Relaxed structures: Sr2BiNbO6

In Sr2BiNbO6, every Bi atom was replaced by Ti, Ru or Sb. Each began in the structure of Sr2BiNbO6, and the atoms and the lattice relaxed within its symmetry.

Sr2BiNbO6 (Pmm2), unstable to distortion according to a learned potential, relaxed in TPSS (VASP):
{"group": "Pmm2", "cell": {"a": 4.015, "b": 7.929, "c": 5.423}, "sites": [["Bi", "1c", 0.5, 0, 0.3805], ["Nb", "1d", 0.5, 0.5, 0.4078], ["O", "1a", 0, 0, 0.5517], ["O", "1b", 0, 0.5, 0.4782], ["O", "1c", 0.5, 0, 0.9702], ["O", "1d", 0.5, 0.5, 0.0681], ["O", "2h", 0.5, 0.28, 0.5542], ["Sr", "2g", 0, 0.2351, 0.8273]]}

Sr2BiNbO6 (Pmm2), unstable to distortion according to a learned potential, relaxed in PW91 (SIESTA):
{"group": "Pmm2", "cell": {"a": 4.037, "b": 7.944, "c": 5.477}, "sites": [["Bi", "1c", 0.5, 0, 0.3806], ["Nb", "1d", 0.5, 0.5, 0.4042], ["O", "1a", 0, 0, 0.5583], ["O", "1b", 0, 0.5, 0.4659], ["O", "1c", 0.5, 0, 0.9719], ["O", "1d", 0.5, 0.5, 0.0656], ["O", "2h", 0.5, 0.283, 0.5586], ["Sr", "2g", 0, 0.2375, 0.828]]}

Sr2TiNbO6 (P4/mmm), unstable to distortion according to a learned potential, relaxed in PBEsol (VASP):
{"group": "P4/mmm", "cell": {"a": 3.962, "c": 7.923}, "sites": [["Nb", "1d", 0.5, 0.5, 0.5], ["O", "2e", 0, 0.5, 0.5], ["O", "2f", 0, 0.5, 0], ["O", "2h", 0.5, 0.5, 0.2484], ["Sr", "2g", 0, 0, 0.2339], ["Ti", "1c", 0.5, 0.5, 0]]}

Sr2TiNbO6 (P4/mmm), unstable to distortion according to a learned potential, relaxed in PW91 (SIESTA):
{"group": "P4/mmm", "cell": {"a": 4.005, "c": 8.009}, "sites": [["Nb", "1d", 0.5, 0.5, 0.5], ["O", "2e", 0, 0.5, 0.5], ["O", "2f", 0, 0.5, 0], ["O", "2h", 0.5, 0.5, 0.2481], ["Sr", "2g", 0, 0, 0.2349], ["Ti", "1c", 0.5, 0.5, 0]]}

Sr2RuNbO6 (P4/mmm), spin-polarized, unstable to distortion according to a learned potential, relaxed in PBEsol (VASP):
{"group": "P4/mmm", "cell": {"a": 3.983, "c": 7.879}, "sites": [["Nb", "1d", 0.5, 0.5, 0.5], ["O", "2e", 0, 0.5, 0.5], ["O", "2f", 0, 0.5, 0], ["O", "2h", 0.5, 0.5, 0.2536], ["Ru", "1c", 0.5, 0.5, 0], ["Sr", "2g", 0, 0, 0.2267]]}

Sr2RuNbO6 (P4/mmm), spin-polarized, unstable to distortion according to a learned potential, relaxed in PW91 (SIESTA):
{"group": "P4/mmm", "cell": {"a": 4.036, "c": 7.98}, "sites": [["Nb", "1d", 0.5, 0.5, 0.5], ["O", "2e", 0, 0.5, 0.5], ["O", "2f", 0, 0.5, 0], ["O", "2h", 0.5, 0.5, 0.2544], ["Ru", "1c", 0.5, 0.5, 0], ["Sr", "2g", 0, 0, 0.2281]]}

Sr2SbNbO6 (Pmm2), unstable to distortion according to a learned potential, relaxed in PBEsol (VASP):
{"group": "Pmm2", "cell": {"a": 4.006, "b": 7.948, "c": 5.002}, "sites": [["Nb", "1d", 0.5, 0.5, 0.4118], ["O", "1a", 0, 0, 0.531], ["O", "1b", 0, 0.5, 0.4888], ["O", "1c", 0.5, 0, 0.9767], ["O", "1d", 0.5, 0.5, 0.0454], ["O", "2h", 0.5, 0.2766, 0.5484], ["Sb", "1c", 0.5, 0, 0.3915], ["Sr", "2g", 0, 0.2359, 0.8388]]}

Sr2SbNbO6 (Pmm2), unstable to distortion according to a learned potential, relaxed in TPSS (VASP):
{"group": "Pmm2", "cell": {"a": 4.042, "b": 8.038, "c": 5.055}, "sites": [["Nb", "1d", 0.5, 0.5, 0.4139], ["O", "1a", 0, 0, 0.5261], ["O", "1b", 0, 0.5, 0.4928], ["O", "1c", 0.5, 0, 0.9802], ["O", "1d", 0.5, 0.5, 0.0502], ["O", "2h", 0.5, 0.2765, 0.5475], ["Sb", "1c", 0.5, 0, 0.3908], ["Sr", "2g", 0, 0.2346, 0.8353]]}

Sr2SbNbO6 (Pmm2), unstable to distortion according to a learned potential, relaxed in PW91 (SIESTA):
{"group": "Pmm2", "cell": {"a": 4.056, "b": 8.038, "c": 5.198}, "sites": [["Nb", "1d", 0.5, 0.5, 0.4092], ["O", "1a", 0, 0, 0.5379], ["O", "1b", 0, 0.5, 0.4809], ["O", "1c", 0.5, 0, 0.9802], ["O", "1d", 0.5, 0.5, 0.0537], ["O", "2h", 0.5, 0.2801, 0.5538], ["Sb", "1c", 0.5, 0, 0.3867], ["Sr", "2g", 0, 0.2371, 0.8316]]}
